HgGa2S4 (P1)

This crystal was built from MnGa2S4 (I-4) by replacing Mn by Hg, then rearranging the Hg and Ga atoms into a pattern of space group P1.

Structure relaxed by PBEsol in the program VASP. Also run on that structure: the hybrid HSE06 (VASP). Relaxed separately: the machine-learned potential SevenNet-l3i5.

Computing times, on virtual CPUs of a shared server
Method | k-points | One run
PBEsol (VASP) | 4×4×3 | 4.7 min on 2 CPUs
HSE06 (VASP) | 2×2×2 | 5 min on 8 CPUs
SevenNet-l3i5 | n/a | under 1 s on 1 CPU
One run is the wall time to compute the 14-atom cell from scratch, at fixed geometry with those k-points, plus any analysis of its bands, orbitals and charges, which differs between methods.

Spin-orbit coupling is left out of the properties listed below, though the crystal holds Hg. The formation energy's elemental references include the S8 molecule.

The crystal is triclinic, P1 (No. 1), with a = 6.581 Å, b = 6.589 Å, c = 7.551 Å, α = 89.8°, β = 89.8°, γ = 69.5°. Its sites are S (0.360, 0.423, 0.291), (0.846, 0.891, 0.751), (0.888, 0.389, 0.006), (0.355, 0.854, 0.516), (0.851, 0.390, 0.501), (0.304, 0.929, 0.979), (0.883, 0.894, 0.246), (0.362, 0.387, 0.715); Hg (0.470, 0.023, 0.245), (0.472, 0.525, 0.999); Ga (0.993, 0.510, 0.749), (0.002, 0.522, 0.255), (0.462, 0.018, 0.744), (0.988, 0.009, 0.503).

Property | Method and value
Band gap (eV) | PBEsol gives 1.05, HSE06 gives 2.16
Formation energy (eV/atom) | PBEsol gives −0.540, SevenNet-l3i5 gives −0.507
Volume per atom (Å³) | PBEsol gives 21.91, SevenNet-l3i5 gives 23.38
Bulk modulus (GPa) | SevenNet-l3i5 gives 38

In PBEsol the gap is direct in this ordered cell; the valence edge is mainly S p; the conduction edge is mainly Ga s, S s and S p. Local-orbital PBEsol in the program SIESTA disagrees on the formation energy, giving −0.726 eV/atom.

At 0 K, SevenNet-l3i5 finds no imaginary vibration in a supercell of 56 atoms. In PBEsol another ordering, of space group C2, lies 36 meV/atom lower.